Relaxed structures: HfZr3

In HfZr3, every Zr atom was replaced by Sc, Ti, Nb or Ta. Each began in the structure of HfZr3, and the atoms and the lattice relaxed within its symmetry.

HfZr3 (P-6m2), relaxed in RPBE (VASP):
{"group": "P-6m2", "cell": {"a": 3.251, "c": 10.375}, "sites": [["Hf", "1e", "2/3", "1/3", 0], ["Zr", "1f", "2/3", "1/3", 0.5], ["Zr", "2h", "1/3", "2/3", 0.2476]]}

HfZr3 (P-6m2), relaxed in r2SCAN (VASP):
{"group": "P-6m2", "cell": {"a": 3.229, "c": 10.27}, "sites": [["Hf", "1e", "2/3", "1/3", 0], ["Zr", "1f", "2/3", "1/3", 0.5], ["Zr", "2h", "1/3", "2/3", 0.2471]]}

HfZr3 (P-6m2), relaxed in LDA (SIESTA):
{"group": "P-6m2", "cell": {"a": 3.137, "c": 10.11}, "sites": [["Hf", "1e", "2/3", "1/3", 0], ["Zr", "1f", "2/3", "1/3", 0.5], ["Zr", "2h", "1/3", "2/3", 0.2467]]}

HfSc3 (P-6m2), relaxed in RPBE (VASP):
{"group": "P-6m2", "cell": {"a": 3.311, "c": 10.436}, "sites": [["Hf", "1e", "2/3", "1/3", 0], ["Sc", "1f", "2/3", "1/3", 0.5], ["Sc", "2h", "1/3", "2/3", 0.2422]]}

HfSc3 (P-6m2), relaxed in r2SCAN (VASP):
{"group": "P-6m2", "cell": {"a": 3.28, "c": 10.345}, "sites": [["Hf", "1e", "2/3", "1/3", 0], ["Sc", "1f", "2/3", "1/3", 0.5], ["Sc", "2h", "1/3", "2/3", 0.2412]]}

HfSc3 (P-6m2), relaxed in LDA (SIESTA):
{"group": "P-6m2", "cell": {"a": 3.178, "c": 9.985}, "sites": [["Hf", "1e", "2/3", "1/3", 0], ["Sc", "1f", "2/3", "1/3", 0.5], ["Sc", "2h", "1/3", "2/3", 0.2438]]}

HfTi3 (P-6m2), relaxed in PBEsol (Quantum ESPRESSO):
{"group": "P-6m2", "cell": {"a": 2.983, "c": 9.366}, "sites": [["Hf", "1e", "2/3", "1/3", 0], ["Ti", "1f", "2/3", "1/3", 0.5], ["Ti", "2h", "1/3", "2/3", 0.2611]]}

HfTi3 (P-6m2), relaxed in RPBE (VASP):
{"group": "P-6m2", "cell": {"a": 3.049, "c": 9.556}, "sites": [["Hf", "1e", "2/3", "1/3", 0], ["Ti", "1f", "2/3", "1/3", 0.5], ["Ti", "2h", "1/3", "2/3", 0.2604]]}

HfTi3 (P-6m2), relaxed in r2SCAN (VASP):
{"group": "P-6m2", "cell": {"a": 3.019, "c": 9.44}, "sites": [["Hf", "1e", "2/3", "1/3", 0], ["Ti", "1f", "2/3", "1/3", 0.5], ["Ti", "2h", "1/3", "2/3", 0.2599]]}

HfTi3 (P-6m2), relaxed in LDA (SIESTA):
{"group": "P-6m2", "cell": {"a": 2.942, "c": 9.256}, "sites": [["Hf", "1e", "2/3", "1/3", 0], ["Ti", "1f", "2/3", "1/3", 0.5], ["Ti", "2h", "1/3", "2/3", 0.261]]}

HfNb3 (P-6m2), unstable to distortion according to a learned potential, relaxed in RPBE (VASP):
{"group": "P-6m2", "cell": {"a": 2.97, "c": 10.373}, "sites": [["Hf", "1e", "2/3", "1/3", 0], ["Nb", "1f", "2/3", "1/3", 0.5], ["Nb", "2h", "1/3", "2/3", 0.2527]]}

HfNb3 (P-6m2), unstable to distortion according to a learned potential, relaxed in r2SCAN (VASP):
{"group": "P-6m2", "cell": {"a": 2.944, "c": 10.286}, "sites": [["Hf", "1e", "2/3", "1/3", 0], ["Nb", "1f", "2/3", "1/3", 0.5], ["Nb", "2h", "1/3", "2/3", 0.2517]]}

HfNb3 (P-6m2), unstable to distortion according to a learned potential, relaxed in LDA (SIESTA):
{"group": "P-6m2", "cell": {"a": 2.874, "c": 10.247}, "sites": [["Hf", "1e", "2/3", "1/3", 0], ["Nb", "1f", "2/3", "1/3", 0.5], ["Nb", "2h", "1/3", "2/3", 0.2527]]}

HfTa3 (P-6m2), unstable to distortion according to a learned potential, relaxed in PBEsol (Quantum ESPRESSO):
{"group": "P-6m2", "cell": {"a": 2.912, "c": 10.22}, "sites": [["Hf", "1e", "2/3", "1/3", 0], ["Ta", "1f", "2/3", "1/3", 0.5], ["Ta", "2h", "1/3", "2/3", 0.2538]]}

HfTa3 (P-6m2), unstable to distortion according to a learned potential, relaxed in RPBE (VASP):
{"group": "P-6m2", "cell": {"a": 2.978, "c": 10.338}, "sites": [["Hf", "1e", "2/3", "1/3", 0], ["Ta", "1f", "2/3", "1/3", 0.5], ["Ta", "2h", "1/3", "2/3", 0.2533]]}

HfTa3 (P-6m2), unstable to distortion according to a learned potential, relaxed in r2SCAN (VASP):
{"group": "P-6m2", "cell": {"a": 2.952, "c": 10.208}, "sites": [["Hf", "1e", "2/3", "1/3", 0], ["Ta", "1f", "2/3", "1/3", 0.5], ["Ta", "2h", "1/3", "2/3", 0.2522]]}

HfTa3 (P-6m2), unstable to distortion according to a learned potential, relaxed in LDA (SIESTA):
{"group": "P-6m2", "cell": {"a": 2.875, "c": 10.142}, "sites": [["Hf", "1e", "2/3", "1/3", 0], ["Ta", "1f", "2/3", "1/3", 0.5], ["Ta", "2h", "1/3", "2/3", 0.2537]]}

HfTi3 (P-6m2), held on the lattice of HfZr3, relaxed in PBEsol (Quantum ESPRESSO):
{"group": "P-6m2", "cell": {"a": 3.181, "c": 10.171}, "sites": [["Hf", "1e", "2/3", "1/3", 0], ["Ti", "1f", "2/3", "1/3", 0.5], ["Ti", "2h", "1/3", "2/3", 0.2603]]}

HfTi3 (P-6m2), held on the lattice of HfZr3, relaxed in RPBE (VASP):
{"group": "P-6m2", "cell": {"a": 3.251, "c": 10.375}, "sites": [["Hf", "1e", "2/3", "1/3", 0], ["Ti", "1f", "2/3", "1/3", 0.5], ["Ti", "2h", "1/3", "2/3", 0.2587]]}

HfTi3 (P-6m2), held on the lattice of HfZr3, relaxed in r2SCAN (VASP):
{"group": "P-6m2", "cell": {"a": 3.229, "c": 10.27}, "sites": [["Hf", "1e", "2/3", "1/3", 0], ["Ti", "1f", "2/3", "1/3", 0.5], ["Ti", "2h", "1/3", "2/3", 0.2572]]}

HfTi3 (P-6m2), held on the lattice of HfZr3, relaxed in LDA (SIESTA):
{"group": "P-6m2", "cell": {"a": 3.137, "c": 10.107}, "sites": [["Hf", "1e", "2/3", "1/3", 0], ["Ti", "1f", "2/3", "1/3", 0.5], ["Ti", "2h", "1/3", "2/3", 0.2608]]}
